Relaxed structures: In3P2Sb

Films of In3P2Sb with (010) faces were cut to different thicknesses. Each has the bulk's composition, and bare surfaces. Indices refer to the conventional cell of the ordered crystal (Imm2). On the cubic axes of the simpler crystal in which P and Sb aren't told apart, (010) is of the type {110}. The in-plane lattice was held at the bulk's, and all atoms relaxed.

In3P2Sb (Imm2), relaxed in PBEsol+D3(BJ) (SIESTA):
{"group": "Imm2", "cell": {"a": 4.287, "b": 12.858, "c": 6.05}, "sites": [["In", "2b", 0, 0.5, 0.7827], ["In", "4d", 0, 0.1786, 0.7341], ["P", "4d", 0, 0.3309, 0.0016], ["Sb", "2a", 0, 0, 0.9959]]}

The (010) surface of In3P2Sb (Imm2), 6.4 Å film, relaxed in r2SCAN (VASP):
6
Lattice="4.3244 0 0 0 6.1121 0 0 0 17.6029" pbc="T T F"
P 0 0.034 6.426
In 2.162 4.893 6.885
In 0 1.067 8.801
Sb 2.162 2.831 8.801
In 2.162 4.893 10.718
P 0 0.034 11.177

The (010) surface of In3P2Sb (Imm2), 6.4 Å film, relaxed in PBEsol (Quantum ESPRESSO):
6
Lattice="4.2973 0 0 0 6.0789 0 0 0 17.6029" pbc="T T F"
P 0 0.051 6.42
In 2.149 4.882 6.93
In 0 1.005 8.801
Sb 2.149 2.806 8.801
In 2.149 4.882 10.673
P 0 0.051 11.183

The (010) surface of In3P2Sb (Imm2), 6.4 Å film, relaxed in PBEsol+D3(BJ) (SIESTA):
6
Lattice="4.287 0 0 0 6.0499 0 0 0 17.6029" pbc="T T F"
P 0 0.077 6.39
In 2.143 4.844 6.902
In 0 0.981 8.801
Sb 2.143 2.789 8.801
In 2.143 4.844 10.701
P 0 0.077 11.213

The (010) surface of In3P2Sb (Imm2), 12.9 Å film, relaxed in r2SCAN (VASP):
12
Lattice="4.3244 0 0 0 6.1121 0 0 0 24.0503" pbc="T T F"
P 0 0.097 6.377
In 2.162 4.99 6.927
In 0 1.209 8.69
Sb 2.162 2.95 8.83
P 0 6.021 10.937
In 2.162 4.598 11.142
In 0 1.542 12.908
P 2.162 2.965 13.114
Sb 0 6.006 15.22
In 2.162 4.265 15.36
In 0 1.934 17.123
P 2.162 3.153 17.673

The (010) surface of In3P2Sb (Imm2), 12.9 Å film, relaxed in PBEsol+D3(BJ) (SIESTA):
12
Lattice="4.287 0 0 0 6.0499 0 0 0 24.0503" pbc="T T F"
P 0 0.12 6.352
In 2.143 4.933 6.972
In 0 1.182 8.683
Sb 2.143 2.918 8.891
P 0 5.955 10.921
In 2.143 4.555 11.178
In 0 1.53 12.872
P 2.143 2.93 13.129
Sb 0 5.943 15.16
In 2.143 4.207 15.367
In 0 1.908 17.078
P 2.143 3.145 17.698

The (010) surface of In3P2Sb (Imm2), 19.3 Å film, relaxed in r2SCAN (VASP):
18
Lattice="4.3244 0 0 0 6.1121 0 0 0 30.4977" pbc="T T F"
P 0 0.136 6.363
In 2.162 5.027 6.9
In 0 1.239 8.683
Sb 2.162 2.98 8.795
P 0 6.053 10.93
In 2.162 4.627 11.1
In 0 1.558 12.92
P 2.162 2.982 13.059
In 2.162 4.319 15.249
Sb 0 6.069 15.249
P 2.162 2.982 17.438
In 0 1.558 17.577
In 2.162 4.627 19.398
P 0 6.053 19.568
Sb 2.162 2.98 21.703
In 0 1.239 21.815
In 2.162 5.027 23.597
P 0 0.136 24.135

The (010) surface of In3P2Sb (Imm2), 19.3 Å film, relaxed in PBEsol (Quantum ESPRESSO):
18
Lattice="4.2973 0 0 0 6.0789 0 0 0 30.4977" pbc="T T F"
P 0 0.146 6.395
In 2.149 5.005 6.962
In 0 1.222 8.715
Sb 2.149 2.961 8.84
P 0 6.018 10.951
In 2.149 4.603 11.129
In 0 1.55 12.93
P 2.149 2.964 13.074
In 2.149 4.294 15.249
Sb 0 6.039 15.249
P 2.149 2.964 17.424
In 0 1.55 17.567
In 2.149 4.603 19.369
P 0 6.018 19.547
Sb 2.149 2.961 21.658
In 0 1.222 21.783
In 2.149 5.005 23.536
P 0 0.146 24.103

The (010) surface of In3P2Sb (Imm2), 19.3 Å film, relaxed in PBEsol+D3(BJ) (SIESTA):
18
Lattice="4.287 0 0 0 6.0499 0 0 0 30.4977" pbc="T T F"
P 0 0.169 6.374
In 2.143 4.974 6.965
In 0 1.208 8.719
Sb 2.143 2.948 8.868
P 0 5.987 10.958
In 2.143 4.579 11.149
In 0 1.539 12.935
P 2.143 2.944 13.086
In 2.143 4.277 15.249
Sb 0 6.014 15.249
P 2.143 2.944 17.412
In 0 1.539 17.562
In 2.143 4.579 19.349
P 0 5.987 19.54
Sb 2.143 2.948 21.629
In 0 1.208 21.779
In 2.143 4.974 23.532
P 0 0.169 24.124
